Computed properties of ReMoP2I2 (Pmc21)

ReMoP2I2 was modelled from WMoP2I2 (Pm; itself made from WTe2 by substitution) by replacing W by Re.

VASP relaxed the cell in r2SCAN+D3(BJ), with PBE PAW potentials (P, Mo_sv, I, Re), a 450 eV cutoff, Gaussian smearing of 0.1 eV. A copy was also relaxed with rev-vdW-DF2 (Quantum ESPRESSO) and optB86b-vdW (VASP).

Computing times, on virtual CPUs of a shared Intel Xeon server
Method | k-points | One run
r2SCAN+D3(BJ) (VASP) | 5×9×3 | not given
r2SCAN+D3(BJ) (GPAW) | 5×9×3 | 3.8 min on 8 CPUs
rev-vdW-DF2 (Quantum ESPRESSO) | 5×9×3 | not given
optB86b-vdW (VASP) | 5×9×3 | not given
r2SCAN (VASP) | 5×9×3 | not given
One run is the wall time to compute the 12-atom cell from scratch, at fixed geometry with those k-points, plus any analysis of its bands, orbitals and charges, which differs between methods.

A machine-learned potential finds that this structure, once disturbed, distorts and gains at least 27 meV per atom. The formation energy's elemental references include the I2 molecule and orthorhombic P. The density of states is a broadened average over interpolated bands, and can be 20% or more from the value at the Fermi level itself.

data_ReMoP2I2
_symmetry_space_group_name_H-M 'Pmc21'
_symmetry_Int_Tables_number 26
_cell_length_a 3.446
_cell_length_b 12.601
_cell_length_c 6.187
_cell_angle_alpha 90
_cell_angle_beta 90
_cell_angle_gamma 90
loop_
_atom_site_label
_atom_site_fract_x
_atom_site_fract_y
_atom_site_fract_z
P1 0.5 0.6792 0.1798
P2 0 0.1829 0.8271
Mo1 0 0.2451 0.4555
I1 0.5 0.0854 0.3085
I2 0 0.4152 0.1893
Re1 0.5 0.2529 0.0397

Formation energy (eV/atom): r2SCAN+D3(BJ) gives −0.011, rev-vdW-DF2 gives −0.034, optB86b-vdW gives −0.052
Volume per atom (Å³): r2SCAN+D3(BJ) gives 22.39, rev-vdW-DF2 gives 22.05, optB86b-vdW gives 21.95
Density of states within 0.4 eV of E_F (states/eV per atom): r2SCAN+D3(BJ) gives 0.49, rev-vdW-DF2 gives 0.56, optB86b-vdW gives 0.55

It has no band gap in r2SCAN+D3(BJ), and the states at the Fermi level are mainly Re d and Mo d.